Relaxed structures: Co2NiSi6

Biaxial strain was applied to Co2NiSi6 in the (11-20) plane. Positive strain is tensile. Indices refer to the conventional cell of the ordered crystal (P-3m1). On the cubic axes of the simpler crystal in which Co and Ni aren't told apart, (11-20) is of the type {110}. The atoms and the rest of the lattice relaxed, so that the only stress is the imposed one.

Co2NiSi6 (P-3m1), -1.2% biaxial strain in the (11-20) plane, relaxed in PBE (VASP):
{"group": "C2/m", "cell": {"a": 6.487, "b": 3.827, "c": 9.237, "beta": 90.0}, "sites": [["Co", "4i", 0.1665, 0.5, 0.3322], ["Ni", "2a", 0, 0, 0], ["Si", "4i", 0.0019, 0, 0.2554], ["Si", "4i", 0.1647, 0.5, 0.0869], ["Si", "4i", 0.1686, 0.5, 0.5818]]}

Co2NiSi6 (P-3m1), +1.2% biaxial strain in the (11-20) plane, relaxed in PBE (VASP):
{"group": "C2/m", "cell": {"a": 6.645, "b": 3.757, "c": 9.461, "beta": 90.0}, "sites": [["Co", "4i", 0.1668, 0.5, 0.3325], ["Ni", "2a", 0, 0, 0], ["Si", "4i", 0.0019, 0, 0.7459], ["Si", "4i", 0.1647, 0.5, 0.5802], ["Si", "4i", 0.1686, 0.5, 0.089]]}

Co2NiSi6 (P-3m1), +2.4% biaxial strain in the (11-20) plane, relaxed in PBE (VASP):
{"group": "C2/m", "cell": {"a": 6.724, "b": 3.721, "c": 9.574, "beta": 90.0}, "sites": [["Co", "4i", 0.167, 0.5, 0.3326], ["Ni", "2a", 0, 0, 0], ["Si", "4i", 0.0039, 0, 0.7466], ["Si", "4i", 0.1627, 0.5, 0.5794], ["Si", "4i", 0.1706, 0.5, 0.09]]}

Co2NiSi6 (P-3m1), +2.4% biaxial strain in the (11-20) plane, other dimensions held, relaxed in PBE (VASP):
{"group": "C2/m", "cell": {"a": 6.724, "b": 3.791, "c": 9.574, "beta": 90.0}, "sites": [["Co", "4i", 0.1668, 0.5, 0.3326], ["Ni", "2a", 0, 0, 0], ["Si", "4i", 0.0021, 0, 0.7456], ["Si", "4i", 0.1646, 0.5, 0.5801], ["Si", "4i", 0.1688, 0.5, 0.0894]]}
